Relaxed structures: Sr2GaAl2Ge

One point defect at a time was put into Sr2GaAl2Ge: Al vacancy (next to 2 Ga and 1 Ge); Ge vacancy. The perfect cell has 24 atoms. Its lattice was held, and the atoms relaxed.

A neutral Al vacancy (next to 2 Ga and 1 Ge) in Sr2GaAl2Ge (Pmm2), 24-atom cell, relaxed in PBEsol (GPAW):
{"group": "Fmm2", "cell": {"a": 9.406, "b": 17.393, "c": 15.017}, "sites": [["Al", "4a", 0, 0, 0.0848], ["Al", "8c", 0, 0.1218, 0.3307], ["Al", "8c", 0, 0.1257, 0.833], ["Al", "8c", 0, 0.2462, 0.5835], ["Ga", "8c", 0, 0.1183, 0.6652], ["Ga", "8c", 0, 0.1267, 0.1638], ["Ge", "4a", 0, 0, 0.4222], ["Ge", "4a", 0, 0, 0.9191], ["Ge", "8c", 0, 0.2479, 0.4172], ["Sr", "8b", 0.25, 0.25, 0.2514], ["Sr", "8d", 0.246, 0, 0.7508], ["Sr", "16e", 0.2449, 0.1223, 0.4995]]}

A neutral Ge vacancy in Sr2GaAl2Ge (Pmm2), 24-atom cell, relaxed in PBEsol (GPAW):
{"group": "Fmm2", "cell": {"a": 9.406, "b": 17.393, "c": 15.017}, "sites": [["Al", "4a", 0, 0, 0.0839], ["Al", "4a", 0, 0, 0.5746], ["Al", "8c", 0, 0.1214, 0.3379], ["Al", "8c", 0, 0.1237, 0.8312], ["Al", "8c", 0, 0.2497, 0.0849], ["Ga", "8c", 0, 0.1231, 0.6627], ["Ga", "8c", 0, 0.1251, 0.1688], ["Ge", "4a", 0, 0, 0.9171], ["Ge", "8c", 0, 0.2498, 0.9161], ["Sr", "8b", 0.25, 0.25, 0.2531], ["Sr", "8d", 0.2497, 0, 0.249], ["Sr", "16e", 0.2484, 0.1268, 0.9999]]}
